Relaxed structures: Sr3Pt4Zn4

One point defect at a time was put into Sr3Pt4Zn4: Pt vacancy; C interstitial. The perfect cell has 33 atoms. Its lattice was held, and the atoms relaxed.

Sr3Pt4Zn4 (I-42m), relaxed in r2SCAN:
{"group": "I-42m", "cell": {"a": 7.798, "c": 7.798}, "sites": [["Pt", "8i", 0.1933, 0.1933, 0.1932], ["Sr", "2b", 0, 0, 0.5], ["Sr", "4c", 0, 0.5, 0], ["Zn", "8i", 0.1238, 0.1238, 0.8759]]}

A neutral Pt vacancy in Sr3Pt4Zn4 (I-42m), 33-atom cell, relaxed in r2SCAN:
32
Lattice="0 0 -7.7976 0 7.7976 0 11.6964 3.8988 -3.8988" pbc="T T T"
Sr 11.582 7.732 -11.385
Zn 10.778 10.73 -10.76
Pt 6.593 6.175 -9.42
Pt 9.354 9.335 -9.299
Zn 8.971 6.817 -8.778
Zn 6.881 8.722 -8.81
Sr 3.971 7.488 -8.107
Sr 11.582 4.21 -7.863
Sr 3.776 3.622 -7.772
Sr 7.665 3.85 -7.605
Zn 1.184 0.895 -6.902
Zn 6.881 6.785 -6.873
Zn 8.691 8.759 -6.836
Pt 6.101 9.186 -6.409
Pt 9.354 6.296 -6.26
Pt 1.493 6.298 -6.239
Pt 5.414 5.347 -5.484
Pt 10.094 10.214 -5.382
Pt 2.125 2.501 -5.296
Zn 4.885 2.922 -4.876
Zn 10.778 4.835 -4.865
Zn 2.961 4.866 -4.854
Sr 3.776 7.823 -4.176
Sr 7.665 7.99 -3.948
Sr 7.837 4.05 -3.748
Sr 0.018 4.242 -3.556
Zn 2.961 2.944 -2.932
Zn 4.929 4.871 -2.927
Pt 5.414 2.314 -2.45
Pt 2.538 5.467 -2.33
Pt 1.493 1.558 -1.5
Zn 0.911 6.783 -1.015

A neutral Pt vacancy in Sr3Pt4Zn4 (I-42m), 33-atom cell, relaxed in PBEsol:
32
Lattice="0 0 -7.7418 0 7.7418 0 11.6127 3.8709 -3.8709" pbc="T T T"
Sr 11.513 7.714 -11.318
Zn 10.681 10.692 -10.665
Pt 6.538 6.12 -9.364
Pt 9.295 9.234 -9.253
Zn 8.935 6.721 -8.763
Zn 6.84 8.633 -8.756
Sr 3.931 7.47 -8.013
Sr 11.513 4.165 -7.77
Sr 3.762 3.633 -7.714
Sr 7.621 3.804 -7.588
Zn 6.84 6.728 -6.851
Zn 1.131 0.907 -6.835
Zn 8.64 8.683 -6.801
Pt 6.077 9.126 -6.357
Pt 9.295 6.231 -6.249
Pt 1.47 6.261 -6.177
Pt 5.382 5.32 -5.443
Pt 2.139 2.481 -5.26
Pt 10.015 10.142 -5.341
Zn 4.824 2.896 -4.846
Zn 2.942 4.844 -4.806
Zn 10.681 4.819 -4.792
Sr 3.762 7.769 -4.108
Sr 7.621 7.896 -3.937
Sr 7.75 3.982 -3.76
Sr 0.025 4.198 -3.544
Zn 2.942 2.936 -2.898
Zn 4.881 4.829 -2.913
Pt 5.382 2.299 -2.422
Pt 2.507 5.443 -2.299
Pt 1.47 1.565 -1.481
Zn 0.898 6.757 -0.984

A neutral C interstitial in Sr3Pt4Zn4 (I-42m), 33-atom cell, relaxed in r2SCAN:
34
Lattice="0 0 -7.7976 0 7.7976 0 11.6964 3.8988 -3.8988" pbc="T T T"
Sr 11.662 7.736 -11.55
Zn 10.673 10.676 -10.787
Pt 10.077 5.318 -10.237
Pt 6.24 6.269 -9.334
Pt 9.284 9.243 -9.324
Zn 8.732 6.781 -8.776
Zn 6.806 8.702 -8.761
Sr 7.714 3.859 -7.909
Sr 11.509 11.488 -7.884
Sr 3.897 3.939 -7.775
Sr 3.847 7.803 -7.768
Sr 11.611 7.745 -7.613
Zn 0.906 0.911 -6.926
Zn 8.674 8.712 -6.858
Zn 6.755 6.804 -6.85
Pt 1.467 6.234 -6.321
Pt 9.187 6.208 -6.292
Pt 6.235 9.293 -6.3
Pt 5.322 5.376 -5.454
Pt 10.143 10.067 -5.42
Pt 2.213 2.253 -5.284
Zn 4.764 2.894 -4.897
Zn 2.844 4.793 -4.874
Zn 10.669 4.8 -4.903
Sr 7.749 3.862 -4.038
Sr 3.929 7.728 -3.857
Sr 7.78 7.767 -3.912
C 1.692 1.651 -3.538
Zn 4.871 4.825 -2.972
Zn 3.077 3.024 -2.794
Pt 5.487 2.373 -2.421
Pt 2.4 5.421 -2.387
Pt 1.419 1.423 -1.651
Zn 0.899 6.76 -0.973

A neutral C interstitial in Sr3Pt4Zn4 (I-42m), 33-atom cell, relaxed in PBEsol:
34
Lattice="0 0 -7.7418 0 7.7418 0 11.6127 3.8709 -3.8709" pbc="T T T"
Sr 11.571 7.678 -11.491
Zn 10.6 10.601 -10.709
Pt 10.01 5.29 -10.159
Pt 6.201 6.214 -9.267
Pt 9.209 9.187 -9.261
Zn 8.67 6.736 -8.706
Zn 6.754 8.637 -8.693
Sr 7.661 3.833 -7.83
Sr 11.42 11.406 -7.828
Sr 3.875 3.899 -7.722
Sr 3.82 7.725 -7.721
Sr 11.53 7.699 -7.58
Zn 0.895 0.897 -6.874
Zn 6.715 6.763 -6.801
Zn 8.607 8.646 -6.813
Pt 1.456 6.179 -6.269
Pt 6.179 9.23 -6.251
Pt 9.135 6.173 -6.235
Pt 5.289 5.336 -5.426
Pt 10.06 9.993 -5.383
Pt 2.2 2.236 -5.258
Zn 4.727 2.879 -4.852
Zn 10.595 4.754 -4.866
Zn 2.833 4.756 -4.831
Sr 7.695 3.84 -3.99
Sr 7.721 7.717 -3.882
Sr 3.905 7.676 -3.839
C 1.671 1.637 -3.523
Zn 4.834 4.794 -2.959
Zn 3.051 3.003 -2.772
Pt 5.456 2.358 -2.404
Pt 2.388 5.396 -2.364
Pt 1.416 1.409 -1.64
Zn 0.883 6.71 -0.962
